Crystal record: V4Cu5O12 (C2/c)

V4Cu5O12 was derived from V4Mn5O12 (C2/c) by replacing Mn by Cu.

Structure relaxed by r2SCAN in our DFT code. Relaxed separately: PBEsol (Quantum ESPRESSO) and the machine-learned potential MACE-MPA-0.

Computing times, on virtual CPUs of a shared AMD EPYC server
Method | k-points | One run
r2SCAN (our DFT code) | 5×5×3 | 2 min on 8 CPUs
r2SCAN (VASP) | 5×5×3 | not given
PBEsol (Quantum ESPRESSO) | 5×5×3 | not given
r2SCAN+rVV10 (our DFT code) | 5×5×3 | 83 s on 12 CPUs
HSE06 (VASP) | 3×3×2 | not given
MACE-MPA-0 | n/a | under 1 s on 1 CPU
One run is the wall time to compute the 42-atom cell from scratch, at fixed geometry with those k-points, plus any analysis of its bands, orbitals and charges, which differs between methods.

r2SCAN tends to overstate a metal's moments. r2SCAN often misses the gap of magnetic compounds like this one. Bulk V4Cu5O12 was computed with parallel spins. At its relaxed geometry under PBEsol, the lower of two antiparallel starts ends within 15 meV per magnetic atom, so the true order is left open. That test may not hold for r2SCAN, which finds much larger moments.

Monoclinic, C2/c (No. 15), with a = 8.236 Å, b = 8.644 Å, c = 12.899 Å, β = 108.6°
O 8f (0.399, 0.003, 0.3390), 8f (0.247, 0.483, 0.0079), 8f (0.078, 0.027, 0.6805), 8f (0.315, 0.262, 0.1519), 8f (0.009, 0.281, 0.0030), 8f (0.153, 0.209, 0.3289)
V 4c (1/4, 1/4, 0), 8f (0.171, 0.002, 0.8243), 4b (0, 1/2, 0)
Cu 8f (0.175, 0.138, 0.5804), 4e (0, 0.633, 1/4), 8f (0.079, 0.247, 0.1661)

Property | Method and value
Formation energy (eV/atom) | r2SCAN gives −1.745
Spin moment per atom (μB) | r2SCAN gives 0.14, PBEsol gives 0.04
Volume per atom (Å³) | r2SCAN gives 10.36, MACE-MPA-0 gives 10.93
Bulk modulus (GPa) | MACE-MPA-0 gives 136

It has no band gap in r2SCAN, and the states at the Fermi level are mainly V d, Cu d and O p. mBEEF in the program VASP has no result, as it failed a test of convergence. The hybrid HSE06 in our DFT code has no result, as its electronic state failed the program's own checks.

At 0 K, MACE-MPA-0 finds no imaginary vibration at the zone centre.